Relaxed structures: LaSiGeTaO8

Films of LaSiGeTaO8 with (100) faces were cut to different thicknesses. Each has the bulk's composition, and bare surfaces. Indices refer to the conventional cell of the ordered crystal (I-4m2). The in-plane lattice was held at the bulk's, and all atoms relaxed.

LaSiGeTaO8 (I-4m2), relaxed in r2SCAN:
{"group": "I-4m2", "cell": {"a": 6.924, "c": 6.1}, "sites": [["Ge", "2c", 0, 0.5, 0.25], ["La", "2d", 0, 0.5, 0.75], ["O", "8i", 0, 0.1662, 0.6886], ["O", "8i", 0, 0.2925, 0.0815], ["Si", "2b", 0, 0, 0.5], ["Ta", "2a", 0, 0, 0]]}

The (100) surface of LaSiGeTaO8 (I-4m2), 3.5 Å film, relaxed in r2SCAN:
12
Lattice="6.9241 0 0 0 6.1003 0 0 0 15.8715" pbc="T T F"
O 0 0.5 6.551
O 3.462 1.196 6.741
Ge 0 1.509 7.936
O 1.455 2.62 7.936
Ta 3.462 2.635 7.936
O 5.469 2.62 7.936
La 0 4.746 7.936
O 2.293 4.985 7.936
O 4.631 4.985 7.936
Si 3.462 6.061 7.936
O 3.462 1.196 9.13
O 0 0.5 9.32

The (100) surface of LaSiGeTaO8 (I-4m2), 3.5 Å film, relaxed in PBEsol:
12
Lattice="6.9143 0 0 0 6.0921 0 0 0 15.8715" pbc="T T F"
O 0 0.474 6.548
O 3.457 1.214 6.735
Ge 0 1.496 7.936
O 1.449 2.626 7.936
O 5.465 2.626 7.936
Ta 3.457 2.658 7.936
La 0 4.734 7.936
O 2.291 4.964 7.936
O 4.623 4.964 7.936
Si 3.457 6.064 7.936
O 3.457 1.214 9.136
O 0 0.474 9.323

The (100) surface of LaSiGeTaO8 (I-4m2), 6.9 Å film, relaxed in r2SCAN:
24
Lattice="6.9241 0 0 0 6.1003 0 0 0 19.3286" pbc="T T F"
O 3.462 1.415 6.695
O 0 0.463 6.761
O 2.331 4.892 7.522
O 4.593 4.892 7.522
Si 3.462 0.011 7.626
Ta 3.462 2.981 7.944
La 0 4.617 7.973
Ge 0 1.542 8.052
O 1.422 2.602 8.071
O 5.502 2.602 8.071
O 3.462 0.959 8.985
O 0 0.476 9.525
O 3.462 3.527 9.804
O 0 4.01 10.344
Ge 3.462 4.592 11.277
O 2.04 5.652 11.258
O 4.884 5.652 11.258
La 3.462 1.567 11.356
Ta 0 6.031 11.384
Si 0 3.062 11.702
O 1.131 1.842 11.806
O 5.793 1.842 11.806
O 3.462 3.513 12.568
O 0 4.465 12.633

The (100) surface of LaSiGeTaO8 (I-4m2), 6.9 Å film, relaxed in PBEsol:
24
Lattice="6.9143 0 0 0 6.0921 0 0 0 19.3286" pbc="T T F"
O 3.457 1.426 6.681
O 0 0.43 6.765
O 2.324 4.87 7.508
O 4.591 4.87 7.508
Si 3.457 0.014 7.61
Ta 3.457 2.996 7.929
Ge 0 1.536 8.042
La 0 4.609 8.017
O 1.418 2.614 8.06
O 5.496 2.614 8.06
O 3.457 0.962 8.976
O 0 0.474 9.535
O 3.457 3.52 9.794
O 0 4.008 10.352
La 3.457 1.563 11.312
Ge 3.457 4.582 11.287
O 2.039 5.66 11.269
O 4.876 5.66 11.269
Ta 0 6.042 11.399
Si 0 3.06 11.718
O 1.134 1.824 11.821
O 5.781 1.824 11.821
O 3.457 3.476 12.563
O 0 4.472 12.648

The (100) surface of LaSiGeTaO8 (I-4m2), 10.4 Å film, relaxed in r2SCAN:
36
Lattice="6.9241 0 0 0 6.1003 0 0 0 22.7858" pbc="T T F"
O 0 0.572 6.742
O 3.462 1.443 6.756
O 2.333 4.916 7.58
O 4.591 4.916 7.58
Si 3.462 0.022 7.671
La 0 4.66 7.836
Ta 3.462 2.962 8.041
Ge 0 1.572 8.107
O 1.438 2.628 8.133
O 5.486 2.628 8.133
O 3.462 0.957 9.03
O 0 0.443 9.477
O 3.462 3.493 9.954
O 0 4.179 10.222
La 3.462 1.43 11.393
O 1.178 1.911 11.393
O 5.746 1.911 11.393
Si 0 3.029 11.393
Ge 3.462 4.518 11.393
O 2.042 5.533 11.393
O 4.882 5.533 11.393
Ta 0 6.008 11.393
O 0 4.179 12.564
O 3.462 3.493 12.831
O 0 0.443 13.309
O 3.462 0.957 13.756
Ge 0 1.572 14.678
O 1.438 2.628 14.652
O 5.486 2.628 14.652
Ta 3.462 2.962 14.745
La 0 4.66 14.95
Si 3.462 0.022 15.114
O 2.333 4.916 15.206
O 4.591 4.916 15.206
O 0 0.572 16.044
O 3.462 1.443 16.03

The (100) surface of LaSiGeTaO8 (I-4m2), 10.4 Å film, relaxed in PBEsol:
36
Lattice="6.9143 0 0 0 6.0921 0 0 0 22.7858" pbc="T T F"
O 0 0.542 6.735
O 3.457 1.451 6.757
O 2.328 4.894 7.584
O 4.586 4.894 7.584
Si 3.457 0.026 7.677
La 0 4.651 7.867
Ta 3.457 2.976 8.037
Ge 0 1.566 8.091
O 1.434 2.639 8.123
O 5.48 2.639 8.123
O 3.457 0.965 9.041
O 0 0.437 9.475
O 3.457 3.476 9.956
O 0 4.181 10.221
La 3.457 1.43 11.393
O 1.178 1.891 11.393
O 5.736 1.891 11.393
Si 0 3.022 11.393
Ge 3.457 4.515 11.393
O 2.037 5.541 11.393
O 4.878 5.541 11.393
Ta 0 6.013 11.393
O 0 4.181 12.565
O 3.457 3.476 12.829
O 0 0.437 13.311
O 3.457 0.965 13.745
Ge 0 1.566 14.695
O 1.434 2.639 14.663
O 5.48 2.639 14.663
Ta 3.457 2.976 14.749
La 0 4.651 14.919
Si 3.457 0.026 15.109
O 2.328 4.894 15.202
O 4.586 4.894 15.202
O 3.457 1.451 16.029
O 0 0.542 16.051
